Relaxed structures: InLiO

In InLiO, every Li atom was replaced by Na, Ag or Au. Each began in the structure of InLiO, and the atoms and the lattice relaxed within its symmetry.

InLiO (P4/mmm), relaxed in PBE (GPAW):
{"group": "P4/mmm", "cell": {"a": 3.042, "c": 4.512}, "sites": [["In", "1a", 0, 0, 0], ["Li", "1d", 0.5, 0.5, 0.5], ["O", "1b", 0, 0, 0.5]]}

InLiO (P4/mmm), relaxed in RPBE (SIESTA):
{"group": "P4/mmm", "cell": {"a": 3.085, "c": 4.607}, "sites": [["In", "1a", 0, 0, 0], ["Li", "1d", 0.5, 0.5, 0.5], ["O", "1b", 0, 0, 0.5]]}

InNaO (P4/mmm), unstable to distortion according to a learned potential, relaxed in PBEsol (VASP):
{"group": "P4/mmm", "cell": {"a": 3.347, "c": 4.446}, "sites": [["In", "1a", 0, 0, 0], ["Na", "1d", 0.5, 0.5, 0.5], ["O", "1b", 0, 0, 0.5]]}

InNaO (P4/mmm), unstable to distortion according to a learned potential, relaxed in r2SCAN (VASP):
{"group": "P4/mmm", "cell": {"a": 3.326, "c": 4.456}, "sites": [["In", "1a", 0, 0, 0], ["Na", "1d", 0.5, 0.5, 0.5], ["O", "1b", 0, 0, 0.5]]}

InNaO (P4/mmm), unstable to distortion according to a learned potential, relaxed in RPBE (SIESTA):
{"group": "P4/mmm", "cell": {"a": 3.497, "c": 4.601}, "sites": [["In", "1a", 0, 0, 0], ["Na", "1d", 0.5, 0.5, 0.5], ["O", "1b", 0, 0, 0.5]]}

InAgO (P4/mmm), unstable to distortion according to a learned potential, relaxed in PBEsol (VASP):
{"group": "P4/mmm", "cell": {"a": 3.401, "c": 4.41}, "sites": [["Ag", "1d", 0.5, 0.5, 0.5], ["In", "1a", 0, 0, 0], ["O", "1b", 0, 0, 0.5]]}

InAgO (P4/mmm), unstable to distortion according to a learned potential, relaxed in r2SCAN (VASP):
{"group": "P4/mmm", "cell": {"a": 3.441, "c": 4.415}, "sites": [["Ag", "1d", 0.5, 0.5, 0.5], ["In", "1a", 0, 0, 0], ["O", "1b", 0, 0, 0.5]]}

InAgO (P4/mmm), unstable to distortion according to a learned potential, relaxed in RPBE (SIESTA):
{"group": "P4/mmm", "cell": {"a": 3.552, "c": 4.546}, "sites": [["Ag", "1d", 0.5, 0.5, 0.5], ["In", "1a", 0, 0, 0], ["O", "1b", 0, 0, 0.5]]}

InAuO (P4/mmm), unstable to distortion according to a learned potential, relaxed in PBEsol (VASP) (doubtful):
{"group": "P4/mmm", "cell": {"a": 3.315, "c": 4.671}, "sites": [["Au", "1d", 0.5, 0.5, 0.5], ["In", "1a", 0, 0, 0], ["O", "1b", 0, 0, 0.5]]}

InAuO (P4/mmm), unstable to distortion according to a learned potential, relaxed in PBE (GPAW) (doubtful: it relaxed to a cell whose proportions differ from the given one's by over 8%):
{"group": "P4/mmm", "cell": {"a": 3.521, "c": 4.458}, "sites": [["Au", "1d", 0.5, 0.5, 0.5], ["In", "1a", 0, 0, 0], ["O", "1b", 0, 0, 0.5]]}

InAuO (P4/mmm), unstable to distortion according to a learned potential, relaxed in r2SCAN (VASP) (doubtful: it relaxed to a cell whose proportions differ from the given one's by over 8%):
{"group": "P4/mmm", "cell": {"a": 3.464, "c": 4.432}, "sites": [["Au", "1d", 0.5, 0.5, 0.5], ["In", "1a", 0, 0, 0], ["O", "1b", 0, 0, 0.5]]}

InAuO (P4/mmm), unstable to distortion according to a learned potential, relaxed in RPBE (SIESTA):
{"group": "P4/mmm", "cell": {"a": 3.512, "c": 4.623}, "sites": [["Au", "1d", 0.5, 0.5, 0.5], ["In", "1a", 0, 0, 0], ["O", "1b", 0, 0, 0.5]]}
